Crystal record: Lu2ScAlO6 (I4/m)

The starting structure is that of LaAlO3 (I4/mcm), with La replaced by Lu and half of the Al replaced by Sc in one ordered arrangement.

How was it computed?
PBEsol: plane-wave DFT (GPAW), gave the structure
MACE-MPA-0: machine-learned potential, relaxed for itself
r2SCAN+rVV10: meta-GGA DFT (VASP), at the PBEsol geometry

Computing times, on virtual CPUs of a shared server
Method | k-points | One run
PBEsol (GPAW) | 8×8×8 | 2.7 min on 8 CPUs
r2SCAN+rVV10 (VASP) | 8×8×8 | not given
MACE-MPA-0 | n/a | under 1 s on 1 CPU
One run is the wall time to compute the 10-atom cell from scratch, at fixed geometry with those k-points, plus any analysis of its bands, orbitals and charges, which differs between methods.

A machine-learned potential finds that this structure, once disturbed, distorts and gains at least 116 meV per atom.

Where are the atoms?
The crystal is tetragonal (I4/m). Its primitive cell in POSCAR format:
Lu2ScAlO6
1.0
-2.6768 2.6768 3.7914
2.6768 -2.6768 3.7914
2.6768 2.6768 -3.7914
O Al Sc Lu
6 1 1 2
Direct
0.8387 0.3186 0.1573
0.1613 0.6814 0.8427
0.3186 0.1613 0.4799
0.6814 0.8387 0.5201
0.7604 0.7604 0
0.2396 0.2396 0
0 0 0
0.5 0.5 0
0.75 0.25 0.5
0.25 0.75 0.5

What does the calculation predict?
Property | Method and value
Band gap (eV) | PBEsol gives 3.61, r2SCAN+rVV10 gives 4.12
Formation energy (eV/atom) | PBEsol gives −3.299, MACE-MPA-0 gives −3.431
Volume per atom (Å³) | PBEsol gives 10.87, MACE-MPA-0 gives 11.09
Harmonic-mean electron mass (m_e) | PBEsol gives 0.932, r2SCAN+rVV10 gives 0.892

In PBEsol the gap is nearly direct; the valence edge is mainly O p; the conduction edge is mainly Lu d.

What is known of its stability?
At 0 K, MACE-MPA-0 finds it unstable, with imaginary vibration at the zone centre (down to 237i cm⁻¹).